Ag2AcScSe4 (P2/m)

This crystal was modelled from K2AcYSe4 (P2/m) by replacing Y by Sc, then replacing K by Ag.

We optimised the atoms and lattice with plane-wave r2SCAN in our DFT code, keeping the symmetry. For comparison we relaxed it with the hybrid HSE06 (VASP) and PBEsol (our DFT code).

Computing times, on virtual CPUs of a shared AMD EPYC server
Method | k-points | One run
r2SCAN (our DFT code) | 4×7×4 | 84 s on 1 CPU
PBEsol (our DFT code) | 4×7×4 | 67 s on 1 CPU
r2SCAN+SOC (our DFT code) | 4×7×4 | 1.9 min on 2 CPUs
HSE06 (VASP) | 2×4×2 | not given
One run is the wall time to compute the 8-atom cell from scratch, at fixed geometry with those k-points, plus any analysis of its bands, orbitals and charges, which differs between methods. Semilocal runs correct the energies, forces and stresses of HSE06 (VASP) for a coarse k-mesh, and a single run's time leaves them out.

The cell's proportions changed by 23% as it relaxed. A machine-learned potential finds that this structure, once disturbed, distorts and gains at least 53 meV per atom. Spin-orbit coupling is left out of the properties listed below, though the crystal holds Ac. The HSE06 k-mesh is coarse, which can put its gap about 0.05 eV off.

The crystal is monoclinic (P2/m). Its primitive cell in extended XYZ format, in Å:
8
Lattice="7.4562 0 -0.2252 0 4.2184 0 -2.7222 0 6.5125" pbc="T T T"
Ag 0 0 0
Ag 3.728 2.109 -0.113
Se -0.243 0 4.814
Se 4.977 0 1.473
Se 0.803 2.109 1.628
Se 3.931 2.109 4.659
Sc -1.361 2.109 3.256
Ac 2.367 0 3.144

Ac has 6 Se at 3.03 to 3.10 Å; Sc has 6 Se at 2.71 to 2.85 Å.

At 0 K, r2SCAN finds it unstable, with imaginary vibration at the zone centre (down to 34i cm⁻¹).

Property | r2SCAN | HSE06 | PBEsol
Band gap (eV) | 1.32 | 1.90 | 0.85
Formation energy (eV/atom) | −1.290 | −1.298 | −1.061
Volume per atom (Å³) | 25.28 | 25.45 | 23.96
Harmonic-mean electron mass (m_e) | 0.633 | 0.534 | 0.480
Mean electronic permittivity | 8.45 | n/a | n/a

In r2SCAN the gap is indirect; the valence edge is mainly Se p and Ag d; the conduction edge is mainly Sc d and Ac d.